Relaxed structures: LiNbO3

Shear strain was applied to LiNbO3 between [0001] and [11-20]. The strain is the decrease of the right angle between them, in hundredths of a radian. Only the atoms relaxed in the strained cells.

LiNbO3 (R3c), relaxed in HSE06 (VASP):
{"group": "R3c", "cell": {"a": 5.13, "c": 13.83}, "sites": [["Li", "6a", 0, 0, 0.0005], ["Nb", "6a", 0, 0, 0.2823], ["O", "18b", 0.0094, 0.3814, 0.0522]]}

LiNbO3 (R3c), +2.25% shear strain between [0001] and [11-20], relaxed in HSE06 (VASP):
10
Lattice="-4.5812 2.5134 1.481 -4.6101 -0.0518 -2.962 -4.639 -2.617 1.481" pbc="T T T"
O -7.659 -1.101 -1.645
Li -9.255 -2.66 -1.475
O -5.324 0.855 -1.265
O -5.342 -1.634 -0.177
Nb -10.819 -0.097 0.009
Li -6.92 -0.071 -0.006
Nb -3.903 -0.02 -0.011
O -7.608 1.841 -0.042
O -5.331 0.568 1.44
O -7.646 -1.03 1.691

LiNbO3 (R3c), +2.25% shear strain between [0001] and [11-20], relaxed in PBEsol (Quantum ESPRESSO):
10
Lattice="-4.5799 2.5153 1.4821 -4.6088 -0.0518 -2.9642 -4.6377 -2.619 1.4821" pbc="T T T"
O -7.655 -1.098 -1.632
Li -9.253 -2.666 -1.479
O -5.32 0.846 -1.276
O -5.334 -1.634 -0.166
Nb -10.825 -0.098 0.009
Li -6.919 -0.074 -0.003
Nb -3.912 -0.02 -0.01
O -7.6 1.832 -0.047
O -5.328 0.581 1.434
O -7.64 -1.019 1.688

LiNbO3 (R3c), +2.25% shear strain between [0001] and [11-20], relaxed in r2SCAN (VASP):
10
Lattice="-4.5988 2.5143 1.4815 -4.6278 -0.0518 -2.9631 -4.6568 -2.6179 1.4815" pbc="T T T"
O -7.692 -1.093 -1.624
Li -9.286 -2.66 -1.471
O -5.349 0.842 -1.28
O -5.367 -1.639 -0.156
Nb -10.86 -0.097 0.008
Li -6.935 -0.082 -0.013
Nb -3.918 -0.02 -0.011
O -7.641 1.821 -0.047
O -5.352 0.593 1.438
O -7.675 -1.015 1.674

LiNbO3 (R3c), +4.5% shear strain between [0001] and [11-20], relaxed in HSE06 (VASP):
10
Lattice="-4.5523 2.4616 1.481 -4.6101 -0.1036 -2.962 -4.6679 -2.6688 1.481" pbc="T T T"
O -7.683 -1.196 -1.636
Li -9.277 -2.757 -1.471
O -5.318 0.78 -1.264
O -5.355 -1.704 -0.182
Nb -10.818 -0.197 0.015
Li -6.913 -0.144 -0.01
Nb -3.903 -0.042 -0.021
O -7.578 1.75 -0.042
O -5.332 0.504 1.44
O -7.658 -1.128 1.689

LiNbO3 (R3c), +4.5% shear strain between [0001] and [11-20], relaxed in PBEsol (Quantum ESPRESSO):
10
Lattice="-4.551 2.4634 1.4821 -4.6088 -0.1037 -2.9642 -4.6665 -2.6708 1.4821" pbc="T T T"
O -7.682 -1.192 -1.621
Li -9.277 -2.765 -1.477
O -5.313 0.772 -1.278
O -5.344 -1.702 -0.173
Nb -10.824 -0.198 0.015
Li -6.915 -0.151 -0.005
Nb -3.911 -0.043 -0.02
O -7.568 1.742 -0.046
O -5.33 0.517 1.433
O -7.651 -1.116 1.688

LiNbO3 (R3c), +4.5% shear strain between [0001] and [11-20], relaxed in r2SCAN (VASP):
10
Lattice="-4.5698 2.4624 1.4815 -4.6278 -0.1037 -2.9631 -4.6858 -2.6698 1.4815" pbc="T T T"
O -7.717 -1.188 -1.615
Li -9.307 -2.76 -1.469
O -5.342 0.767 -1.28
O -5.378 -1.709 -0.162
Nb -10.859 -0.198 0.014
Li -6.933 -0.154 -0.014
Nb -3.917 -0.042 -0.02
O -7.612 1.731 -0.047
O -5.353 0.53 1.438
O -7.686 -1.112 1.672

LiNbO3 (R3c), +6.75% shear strain between [0001] and [11-20], relaxed in HSE06 (VASP):
10
Lattice="-4.5234 2.4098 1.481 -4.6101 -0.1554 -2.962 -4.6967 -2.7206 1.481" pbc="T T T"
O -7.709 -1.289 -1.624
Li -9.299 -2.852 -1.47
O -5.31 0.706 -1.268
O -5.37 -1.772 -0.186
Nb -10.816 -0.301 0.02
Li -6.907 -0.221 -0.011
Nb -3.901 -0.067 -0.029
O -7.546 1.66 -0.041
O -5.334 0.441 1.439
O -7.673 -1.223 1.688

LiNbO3 (R3c), +6.75% shear strain between [0001] and [11-20], relaxed in PBEsol (Quantum ESPRESSO):
10
Lattice="-4.5221 2.4116 1.4821 -4.6088 -0.1555 -2.9642 -4.6954 -2.7227 1.4821" pbc="T T T"
O -7.71 -1.284 -1.608
Li -9.299 -2.864 -1.476
O -5.306 0.698 -1.283
O -5.358 -1.768 -0.18
Nb -10.82 -0.303 0.02
Li -6.91 -0.229 -0.004
Nb -3.907 -0.069 -0.027
O -7.535 1.653 -0.044
O -5.334 0.456 1.431
O -7.665 -1.211 1.688

LiNbO3 (R3c), +6.75% shear strain between [0001] and [11-20], relaxed in r2SCAN (VASP):
10
Lattice="-4.5408 2.4106 1.4815 -4.6278 -0.1555 -2.9631 -4.7148 -2.7216 1.4815" pbc="T T T"
O -7.743 -1.28 -1.603
Li -9.33 -2.861 -1.47
O -5.334 0.695 -1.283
O -5.393 -1.774 -0.167
Nb -10.856 -0.301 0.019
Li -6.93 -0.235 -0.013
Nb -3.914 -0.068 -0.028
O -7.579 1.642 -0.046
O -5.354 0.469 1.437
O -7.7 -1.207 1.672
